Relaxed structures: CuTi2S4

Biaxial strain was applied to CuTi2S4 in the (001) plane. Positive strain is tensile. The atoms and the rest of the lattice relaxed, so that the only stress is the imposed one.

CuTi2S4 (Fd-3m), relaxed in r2SCAN (VASP):
{"group": "Fd-3m", "origin": 2, "cell": {"a": 9.979}, "sites": [["Cu", "8a", 0.125, 0.125, 0.125], ["S", "32e", 0.0047, 0.0047, 0.7453], ["Ti", "16d", 0, 0, 0.5]]}

CuTi2S4 (Fd-3m), relaxed in LDA (CP2K):
{"group": "Fd-3m", "origin": 2, "cell": {"a": 9.786}, "sites": [["Cu", "8b", 0.125, 0.125, 0.625], ["S", "32e", 0.0042, 0.0042, 0.2458], ["Ti", "16c", 0, 0, 0]]}

CuTi2S4 (Fd-3m), -2% biaxial strain in the (001) plane, relaxed in r2SCAN (VASP):
{"group": "I4_1/amd", "origin": 2, "cell": {"a": 6.915, "c": 10.186}, "sites": [["Cu", "4a", 0, 0.25, 0.875], ["S", "16h", 0, 0.0039, 0.2591], ["Ti", "8d", 0, 0, 0.5]]}

CuTi2S4 (Fd-3m), -2% biaxial strain in the (001) plane, relaxed in PBE (VASP):
{"group": "I4_1/amd", "origin": 2, "cell": {"a": 6.943, "c": 10.232}, "sites": [["Cu", "4a", 0, 0.25, 0.875], ["S", "16h", 0, 0.0043, 0.2594], ["Ti", "8d", 0, 0, 0.5]]}

CuTi2S4 (Fd-3m), -2% biaxial strain in the (001) plane, relaxed in LDA (CP2K):
{"group": "I4_1/amd", "origin": 2, "cell": {"a": 6.781, "c": 10.001}, "sites": [["Cu", "4a", 0, 0.25, 0.875], ["S", "16h", 0, 0.0028, 0.259], ["Ti", "8d", 0, 0, 0.5]]}

CuTi2S4 (Fd-3m), -1% biaxial strain in the (001) plane, relaxed in r2SCAN (VASP):
{"group": "I4_1/amd", "origin": 2, "cell": {"a": 6.986, "c": 10.084}, "sites": [["Cu", "4a", 0, 0.25, 0.875], ["S", "16h", 0, 0.0066, 0.2569], ["Ti", "8d", 0, 0, 0.5]]}

CuTi2S4 (Fd-3m), -1% biaxial strain in the (001) plane, relaxed in PBE (VASP):
{"group": "I4_1/amd", "origin": 2, "cell": {"a": 7.014, "c": 10.126}, "sites": [["Cu", "4a", 0, 0.25, 0.875], ["S", "16h", 0, 0.0071, 0.2572], ["Ti", "8d", 0, 0, 0.5]]}

CuTi2S4 (Fd-3m), -1% biaxial strain in the (001) plane, relaxed in LDA (CP2K):
{"group": "I4_1/amd", "origin": 2, "cell": {"a": 6.85, "c": 9.894}, "sites": [["Cu", "4a", 0, 0.25, 0.875], ["S", "16h", 0, 0.0056, 0.2567], ["Ti", "8d", 0, 0, 0.5]]}

CuTi2S4 (Fd-3m), +1% biaxial strain in the (001) plane, relaxed in r2SCAN (VASP):
{"group": "I4_1/amd", "origin": 2, "cell": {"a": 7.127, "c": 9.872}, "sites": [["Cu", "4b", 0, 0.25, 0.375], ["S", "16h", 0, 0.0121, 0.7524], ["Ti", "8c", 0, 0, 0]]}

CuTi2S4 (Fd-3m), +1% biaxial strain in the (001) plane, relaxed in PBE (VASP):
{"group": "I4_1/amd", "origin": 2, "cell": {"a": 7.155, "c": 9.91}, "sites": [["Cu", "4b", 0, 0.25, 0.375], ["S", "16h", 0, 0.0126, 0.7526], ["Ti", "8c", 0, 0, 0]]}

CuTi2S4 (Fd-3m), +1% biaxial strain in the (001) plane, relaxed in LDA (CP2K):
{"group": "I4_1/amd", "origin": 2, "cell": {"a": 6.989, "c": 9.675}, "sites": [["Cu", "4b", 0, 0.25, 0.375], ["S", "16h", 0, 0.0113, 0.7517], ["Ti", "8c", 0, 0, 0]]}

CuTi2S4 (Fd-3m), +2% biaxial strain in the (001) plane, relaxed in r2SCAN (VASP):
{"group": "I4_1/amd", "origin": 2, "cell": {"a": 7.197, "c": 9.761}, "sites": [["Cu", "4b", 0, 0.25, 0.375], ["S", "16h", 0, 0.0148, 0.75], ["Ti", "8c", 0, 0, 0]]}

CuTi2S4 (Fd-3m), +2% biaxial strain in the (001) plane, relaxed in PBE (VASP):
{"group": "I4_1/amd", "origin": 2, "cell": {"a": 7.226, "c": 9.799}, "sites": [["Cu", "4a", 0, 0.25, 0.875], ["S", "16h", 0, 0.0153, 0.2503], ["Ti", "8d", 0, 0, 0.5]]}

CuTi2S4 (Fd-3m), +2% biaxial strain in the (001) plane, relaxed in LDA (CP2K):
{"group": "I4_1/amd", "origin": 2, "cell": {"a": 7.058, "c": 9.559}, "sites": [["Cu", "4b", 0, 0.25, 0.375], ["S", "16h", 0, 0.0141, 0.7491], ["Ti", "8c", 0, 0, 0]]}

CuTi2S4 (Fd-3m), +2% biaxial strain in the (001) plane, other dimensions held, relaxed in r2SCAN (VASP):
{"group": "I4_1/amd", "origin": 2, "cell": {"a": 7.197, "c": 9.979}, "sites": [["Cu", "4b", 0, 0.25, 0.375], ["S", "16h", 0, 0.013, 0.7532], ["Ti", "8c", 0, 0, 0]]}

CuTi2S4 (Fd-3m), +2% biaxial strain in the (001) plane, other dimensions held, relaxed in PBE (VASP):
{"group": "I4_1/amd", "origin": 2, "cell": {"a": 7.226, "c": 10.019}, "sites": [["Cu", "4a", 0, 0.25, 0.875], ["S", "16h", 0, 0.0135, 0.2535], ["Ti", "8d", 0, 0, 0.5]]}

CuTi2S4 (Fd-3m), +2% biaxial strain in the (001) plane, other dimensions held, relaxed in LDA (CP2K):
{"group": "I4_1/amd", "origin": 2, "cell": {"a": 7.058, "c": 9.786}, "sites": [["Cu", "4b", 0, 0.25, 0.375], ["S", "16h", 0, 0.0119, 0.7525], ["Ti", "8c", 0, 0, 0]]}
